Relaxed structures: ThGeSe

One point defect at a time was put into ThGeSe: Se vacancy; Ge-on-Se antisite. The perfect cell has 30 atoms. Its lattice was held, and the atoms relaxed.

ThGeSe (I4/mmm), relaxed in PBEsol:
{"group": "I4/mmm", "cell": {"a": 4.013, "c": 17.399}, "sites": [["Ge", "4c", 0, 0.5, 0], ["Se", "4e", 0, 0, 0.312], ["Th", "4e", 0, 0, 0.1339]]}

A neutral Se vacancy in ThGeSe (I4/mmm), 30-atom cell, relaxed in r2SCAN:
{"group": "I4", "cell": {"a": 9.083, "c": 17.633}, "sites": [["Ge", "4b", 0, 0.5, 0.1001], ["Ge", "8c", 0.0999, 0.8005, 0.099], ["Ge", "8c", 0.1004, 0.7996, 0.5997], ["Se", "2a", 0, 0, 0.2877], ["Se", "8c", 0.0986, 0.2946, 0.7903], ["Se", "8c", 0.1, 0.3005, 0.4114], ["Th", "2a", 0, 0, 0.4668], ["Th", "2a", 0, 0, 0.73], ["Th", "8c", 0.0995, 0.3004, 0.2322], ["Th", "8c", 0.1003, 0.3006, 0.9682]]}

A neutral Se vacancy in ThGeSe (I4/mmm), 30-atom cell, relaxed in PBEsol:
{"group": "I4", "cell": {"a": 8.973, "c": 17.399}, "sites": [["Ge", "4b", 0, 0.5, 0.4], ["Ge", "8c", 0.0999, 0.7998, 0.3998], ["Ge", "8c", 0.1, 0.8003, 0.8991], ["Se", "2a", 0, 0, 0.0873], ["Se", "8c", 0.099, 0.2953, 0.5898], ["Se", "8c", 0.0999, 0.3009, 0.2119], ["Th", "2a", 0, 0, 0.2649], ["Th", "2a", 0, 0, 0.532], ["Th", "8c", 0.0994, 0.3005, 0.0338], ["Th", "8c", 0.1007, 0.3005, 0.7666]]}

A neutral Ge-on-Se antisite in ThGeSe (I4/mmm), 30-atom cell, relaxed in r2SCAN:
{"group": "I4", "cell": {"a": 9.083, "c": 17.633}, "sites": [["Ge", "2a", 0, 0, 0.939], ["Ge", "4b", 0, 0.5, 0.0997], ["Ge", "8c", 0.0974, 0.8034, 0.6001], ["Ge", "8c", 0.1007, 0.798, 0.0983], ["Se", "2a", 0, 0, 0.2855], ["Se", "8c", 0.0989, 0.2973, 0.7881], ["Se", "8c", 0.1011, 0.2987, 0.4098], ["Th", "2a", 0, 0, 0.4654], ["Th", "2a", 0, 0, 0.7333], ["Th", "8c", 0.1005, 0.3, 0.231], ["Th", "8c", 0.1016, 0.3035, 0.967]]}

A neutral Ge-on-Se antisite in ThGeSe (I4/mmm), 30-atom cell, relaxed in PBEsol:
{"group": "I4", "cell": {"a": 8.973, "c": 17.399}, "sites": [["Ge", "2a", 0, 0, 0.73], ["Ge", "4b", 0, 0.5, 0.3999], ["Ge", "8c", 0.0979, 0.8037, 0.4009], ["Ge", "8c", 0.1008, 0.7983, 0.8983], ["Se", "2a", 0, 0, 0.0854], ["Se", "8c", 0.0995, 0.2995, 0.5878], ["Se", "8c", 0.1015, 0.2989, 0.2105], ["Th", "2a", 0, 0, 0.2641], ["Th", "2a", 0, 0, 0.5384], ["Th", "8c", 0.1005, 0.2998, 0.0328], ["Th", "8c", 0.1014, 0.3032, 0.7653]]}
